Relaxed structures: Ta2Nb4AsP5

Biaxial strain was applied to Ta2Nb4AsP5 in the (001) plane. Positive strain is tensile. Indices refer to the conventional cell of the ordered crystal (Imm2). The atoms and the rest of the lattice relaxed, so that the only stress is the imposed one.

Ta2Nb4AsP5 (Imm2), -1.5% biaxial strain in the (001) plane, relaxed in PBEsol (VASP):
{"group": "Imm2", "cell": {"a": 3.277, "b": 3.292, "c": 34.608}, "sites": [["As", "2b", 0, 0.5, 0.028], ["Nb", "2a", 0, 0, 0.0857], ["Nb", "2a", 0, 0, 0.4151], ["Nb", "2b", 0, 0.5, 0.4973], ["Nb", "2b", 0, 0.5, 0.8326], ["P", "2a", 0, 0, 0.2777], ["P", "2a", 0, 0, 0.6129], ["P", "2a", 0, 0, 0.9427], ["P", "2b", 0, 0.5, 0.3602], ["P", "2b", 0, 0.5, 0.6953], ["Ta", "2a", 0, 0, 0.75], ["Ta", "2b", 0, 0.5, 0.1677]]}

Ta2Nb4AsP5 (Imm2), -0.75% biaxial strain in the (001) plane, relaxed in PBEsol (VASP):
{"group": "Imm2", "cell": {"a": 3.302, "b": 3.317, "c": 34.35}, "sites": [["As", "2a", 0, 0, 0.0279], ["Nb", "2a", 0, 0, 0.4975], ["Nb", "2a", 0, 0, 0.8328], ["Nb", "2b", 0, 0.5, 0.0858], ["Nb", "2b", 0, 0.5, 0.4153], ["P", "2a", 0, 0, 0.3601], ["P", "2a", 0, 0, 0.6951], ["P", "2b", 0, 0.5, 0.2776], ["P", "2b", 0, 0.5, 0.6127], ["P", "2b", 0, 0.5, 0.9426], ["Ta", "2a", 0, 0, 0.1679], ["Ta", "2b", 0, 0.5, 0.7501]]}

Ta2Nb4AsP5 (Imm2), +0.75% biaxial strain in the (001) plane, relaxed in PBEsol (VASP):
{"group": "Imm2", "cell": {"a": 3.352, "b": 3.367, "c": 33.801}, "sites": [["As", "2a", 0, 0, 0.0275], ["Nb", "2a", 0, 0, 0.4977], ["Nb", "2a", 0, 0, 0.8331], ["Nb", "2b", 0, 0.5, 0.0861], ["Nb", "2b", 0, 0.5, 0.4156], ["P", "2a", 0, 0, 0.3599], ["P", "2a", 0, 0, 0.6949], ["P", "2b", 0, 0.5, 0.2773], ["P", "2b", 0, 0.5, 0.6124], ["P", "2b", 0, 0.5, 0.9424], ["Ta", "2a", 0, 0, 0.168], ["Ta", "2b", 0, 0.5, 0.7503]]}

Ta2Nb4AsP5 (Imm2), +1.5% biaxial strain in the (001) plane, relaxed in PBEsol (VASP):
{"group": "Imm2", "cell": {"a": 3.377, "b": 3.392, "c": 33.569}, "sites": [["As", "2b", 0, 0.5, 0.0273], ["Nb", "2a", 0, 0, 0.0862], ["Nb", "2a", 0, 0, 0.4157], ["Nb", "2b", 0, 0.5, 0.4979], ["Nb", "2b", 0, 0.5, 0.833], ["P", "2a", 0, 0, 0.2772], ["P", "2a", 0, 0, 0.6123], ["P", "2a", 0, 0, 0.9423], ["P", "2b", 0, 0.5, 0.3598], ["P", "2b", 0, 0.5, 0.6948], ["Ta", "2a", 0, 0, 0.7505], ["Ta", "2b", 0, 0.5, 0.1682]]}

Ta2Nb4AsP5 (Imm2), +1.5% biaxial strain in the (001) plane, other dimensions held, relaxed in PBEsol (VASP):
{"group": "Imm2", "cell": {"a": 3.377, "b": 3.392, "c": 34.061}, "sites": [["As", "2b", 0, 0.5, 0.0275], ["Nb", "2a", 0, 0, 0.0861], ["Nb", "2a", 0, 0, 0.4155], ["Nb", "2b", 0, 0.5, 0.4977], ["Nb", "2b", 0, 0.5, 0.833], ["P", "2a", 0, 0, 0.2773], ["P", "2a", 0, 0, 0.6125], ["P", "2a", 0, 0, 0.9424], ["P", "2b", 0, 0.5, 0.3599], ["P", "2b", 0, 0.5, 0.6949], ["Ta", "2a", 0, 0, 0.7503], ["Ta", "2b", 0, 0.5, 0.168]]}
